Crystal record: Ti3Cr2 (I4/mmm)

Ti3Cr2 was derived from V3Cr2 (I4/mmm) by replacing V by Ti.

How was it computed?
Structure relaxed by r2SCAN in the program VASP. Also run on that structure: RPA@r2SCAN (VASP). Relaxed separately: PBEsol (VASP) and the machine-learned potential SevenNet-l3i5.

Computing times, on virtual CPUs of a shared Intel Xeon server
Method | k-points | One run
r2SCAN (VASP) | 13×13×13 | 4.6 min on 2 CPUs
PBEsol (VASP) | 13×13×13 | 2 min on 2 CPUs
r2SCAN+rVV10 (VASP) | 13×13×13 | 10 min on 1 CPU
HLE17 (VASP) | 13×13×13 | 53 min on 1 CPU
RPA@r2SCAN (VASP) | n/a | 1.7 h on 16 CPUs
SevenNet-l3i5 | n/a | under 1 s on 1 CPU
One run is the wall time to compute the 5-atom cell from scratch, at fixed geometry with those k-points, plus any analysis of its bands, orbitals and charges, which differs between methods. The RPA's time for a cell covers about twenty starts of its program, on the primitive cell and several k-meshes, which count as one run.

The properties listed below are for a state with no moment on Cr. The RPA's numerical error is about 5 meV per atom in a crystal with a clear gap and 15 in one without, or at times three times that, so it doesn't resolve smaller differences. Its formation energies count from magnetic elements whose own energies can be 0.1 to 0.2 eV per atom off. The density of states is a broadened average over interpolated bands, and can be 20% or more from the value at the Fermi level itself.

What does the calculation predict?
Property | Method and value
Formation energy (eV/atom) | r2SCAN gives 0.206, PBEsol gives 0.070, RPA@r2SCAN gives 0.110, SevenNet-l3i5 gives −0.081
Volume per atom (Å³) | r2SCAN gives 14.66, PBEsol gives 14.14, SevenNet-l3i5 gives 14.46
Bulk modulus (GPa) | SevenNet-l3i5 gives 158
Density of states at E_F (states/eV per atom) | r2SCAN gives 1.51, PBEsol gives 1.68

It has no band gap in r2SCAN, and the states at the Fermi level are mainly Cr d and Ti d.

What is known of its stability?
At 0 K, SevenNet-l3i5 finds no imaginary vibration in a supercell of 80 atoms. In r2SCAN it is unstable against its elements.

Where are the atoms?
The crystal is tetragonal, I4/mmm (No. 139), with a = 3.065 Å, c = 15.608 Å. Its sites are Ti 2a (0, 0, 0), 4e (0, 0, 0.1840); Cr 4e (0, 0, 0.3993).